Crystal record: Ba3Cr2O7 (Cmce)

The starting structure is that of Ca3Ti2O7 (Cmc21), with Ti replaced by Cr, and Ca replaced by Ba.

VASP relaxed the atoms and the lattice in PBE+U, with PBE PAW potentials (O, Cr_pv, Ba_sv_GW), a 520 eV cutoff, Gaussian smearing of 0.05 eV, U = 3.7 eV on Cr d and 4×4×4 k-points along the computed cell's own vectors. r2SCAN was run once at that geometry, with no U, from the same starting spins. Its potential for Cr has the 3p shell in the core. The spins are collinear and spin–orbit coupling is left out, so no moment has an orbital part. An atom's moment is the part within a sphere round it, so the atoms' moments needn't add up to the cell's. In a test, such moments on V to Ni lay typically 0.2 to 0.4 μB from measured ordered moments. In a test, a search of spin orders like the one below ended with antiparallel spins for three in four known antiferromagnets, and with parallel ones for seven in eight ferromagnets.

Computing times, on virtual CPUs of a shared Intel Xeon server
Method | k-points | Work | Runs | Total CPU time
PBE+U (VASP) | 4×4×4 | 1 cell of 24 atoms, relaxed | 7 | 8.5 h
r2SCAN (VASP) | 4×4×4 | 1 cell of 24 atoms, fixed geometry | 1 | 3.5 h
A total includes any relaxation, mostly from another method's geometry, and further runs for band edges, spin states, other properties or references, whose cells and meshes can differ.

The PBE+U formation energy is against the pure elements, each relaxed by the same method but with no U on Cr. It includes the fitted corrections of Wang et al. (2021) that the Materials Project uses: −0.687 eV for each O and −1.999 eV for each Cr. In a test on known compounds, such values lay typically 0.05 eV per atom from measured enthalpies, and over 0.18 in one case of ten. It doesn't show whether the crystal is stable against other compounds.

The crystal is orthorhombic (Cmce). Its 24-atom cell in POSCAR format:
Ba3Cr2O7
1.0
10.5582 -2.8337 0
10.5582 2.8337 0
0 0 5.6676
O Cr Ba
14 4 6
Direct
0.9133 0.8983 0.2419
0.0867 0.1017 0.7419
0.8983 0.9133 0.7419
0.1017 0.0867 0.2419
0.4133 0.3983 0.2567
0.5867 0.6017 0.7567
0.3983 0.4133 0.7567
0.6017 0.5867 0.2567
0.0651 0.5651 0.9993
0.9349 0.4349 0.4993
0.25 0.75 0.9993
0.75 0.25 0.4993
0.4349 0.9349 0.9993
0.5651 0.0651 0.4993
0.8445 0.3445 0.4993
0.1555 0.6555 0.9993
0.3445 0.8445 0.9993
0.6555 0.1555 0.4993
0.75 0.25 0.9993
0.25 0.75 0.4993
0.4313 0.9313 0.4993
0.5687 0.0687 0.9993
0.0687 0.5687 0.4993
0.9313 0.4313 0.9993

Spin moments in μB, in the same order of atoms:
PBE+U: −0.03 −0.03 0.03 0.03 0.03 0.03 −0.03 −0.03 −0.04 −0.04 0.00 0.00 0.04 0.04 2.12 2.12 −2.12 −2.12 0.00 0.00 0.00 0.00 0.00 0.00
r2SCAN: 0.03 0.03 −0.03 −0.03 −0.03 −0.03 0.03 0.03 0.03 0.03 0.00 0.00 −0.03 −0.03 −1.99 −1.99 1.99 1.99 0.00 0.00 0.00 0.00 0.00 0.00

Net spin moment of the 24-atom cell: PBE+U gives 0.00 μB, r2SCAN gives 0.04 μB
Formation energy: PBE+U gives −2.649 eV/atom
Volume: PBE+U gives 14.13 Å³ per atom

In PBE+U the state given has antiparallel spins that cancel, and a gap at the computed k-points. Its spins started with sizes of 4 μB on Cr. The crystal was first relaxed from a start with parallel spins, and two other patterns of signs were then tried at that geometry. The lower lay 34 meV per atom of Cr below the first state, so it was relaxed in its turn and is the one given. The first had parallel spins, with a net moment of 8.00 μB for this cell. An order that wasn't tried may lie lower. The relaxation kept the symmetry of the atoms and their starting spins. Any distortions of under 0.02 Å were then averaged out. The crystal started in the space group Cmc21 and ended in Cmce. That change may belong to this one state at 0 K, and need not be seen in a sample.